Orthorhombic SrGa2HfO6 from first principles

SrGa2HfO6 was built from SrAl2HfO6 (Imm2; itself made from LaAlO3 by substitution) by replacing Al by Ga.

We optimised the atoms and lattice with plane-wave PBEsol in our DFT code, keeping the symmetry. We then ran the hybrid HSE06@PBE (GPAW) on the result. For comparison we relaxed it with the machine-learned potential SevenNet-0 and r2SCAN (our DFT code).

Computing times, on virtual CPUs of a shared Intel Xeon (Granite Rapids) server
Method | k-points | One run
PBEsol (our DFT code) | 8×8×8 | 50 s on 1 CPU
r2SCAN (our DFT code) | 8×8×8 | 1.7 min on 1 CPU
HSE06@PBE (GPAW) | 4×4×4 | not given
SevenNet-0 | n/a | under 1 s on 1 CPU
One run is the wall time to compute the 10-atom cell from scratch, at fixed geometry with those k-points, plus any analysis of its bands, orbitals and charges, which differs between methods.

A machine-learned potential finds that this structure, once disturbed, distorts and gains at least 30 meV per atom.

The crystal is orthorhombic (Imm2). Its primitive cell in fractional coordinates:
a, b, c = 5.407, 5.407, 5.407 Å; α, β, γ = 119.12°, 89.79°, 121.13°
O 0.5933 0.5558 0.5925
O 0.5933 0.0008 0.0376
O 0.9632 0.5558 0.9624
O 0.9632 0.0008 0.4075
O 0.0786 0.5786 0.5
O 0.3422 0.3422 0
Ga 0.2415 0.4984 0.7432
Ga 0.7552 0.4984 0.2568
Sr 0.5114 0.0114 0.5
Hf 0.9579 0.9579 0

Sr has 5 O at 2.30 to 2.52 Å; Hf has 5 O at 2.04 to 2.10 Å; Ga has 6 O at 1.91 to 2.14 Å.

Method | Band gap (eV) | Formation energy (eV/atom) | Volume per atom (Å³) | Harmonic-mean electron mass (m_e)
PBEsol | 3.09 | −2.532 | 11.15 | 0.467
HSE06@PBE | 4.72 | n/a | n/a | n/a
SevenNet-0 | n/a | n/a | 11.58 | n/a
r2SCAN | 3.84 | −2.707 | 11.18 | 0.501

In PBEsol the gap is direct; the valence edge is mainly O p; the conduction edge is mainly Ga s and O s.

At 0 K, SevenNet-0 finds it unstable, with imaginary vibration at the zone centre (down to 181i cm⁻¹).